TiZrGe (Cmcm)

TiZrGe was built from TiNiGe (Pnma) by replacing Ni by Zr.

How was it computed?
The geometry is from PBEsol (VASP, 500 eV cutoff) under symmetry constraints. Values from the machine-learned potential MACE-MPA-0, r2SCAN (our DFT code) and PBE (our DFT code) follow a separate relaxation.

Computing times, on virtual CPUs of a shared Intel Xeon (Granite Rapids) server
Method | k-points | One run
PBEsol (VASP) | 5×8×4 | not given
PBE (our DFT code) | 5×8×4 | 36 s on 1 CPU
r2SCAN (our DFT code) | 5×8×4 | 4.2 min on 1 CPU
MACE-MPA-0 | n/a | under 1 s on 1 CPU
One run is the wall time to compute the 12-atom cell from scratch, at fixed geometry with those k-points, plus any analysis of its bands, orbitals and charges, which differs between methods.

The cell's proportions changed by 57% as it relaxed. The density of states is a broadened average over interpolated bands, and can be 20% or more from the value at the Fermi level itself.

Where are the atoms?
data_TiZrGe
_symmetry_space_group_name_H-M 'Cmcm'
_symmetry_Int_Tables_number 63
_cell_length_a 3.82
_cell_length_b 10.031
_cell_length_c 5.595
_cell_angle_alpha 90
_cell_angle_beta 90
_cell_angle_gamma 90
loop_
_atom_site_label
_atom_site_fract_x
_atom_site_fract_y
_atom_site_fract_z
Ti1 0 0.5 0
Zr1 0 0.1939 0.25
Ge1 0 0.1099 0.75

What does the calculation predict?
Property | PBEsol | MACE-MPA-0 | r2SCAN | PBE
Formation energy (eV/atom) | −0.684 | −0.673 | −0.685 | −0.628
Volume per atom (Å³) | 17.87 | 18.33 | 18.41 | 18.52
Bulk modulus (GPa) | n/a | 117 | 129 | 123
Density of states within 0.4 eV of E_F (states/eV per atom) | 1.15 | n/a | 1.10 | 1.19
Shear modulus (GPa) | n/a | 64 | 69 | 62
Debye temperature from elasticity (K) | n/a | 399 | 413 | 393

It has no band gap in PBEsol, and the states at the Fermi level are mainly Ti d and Zr d.

What is known of its stability?
At 0 K, PBEsol in our DFT code finds no imaginary vibration at the zone centre.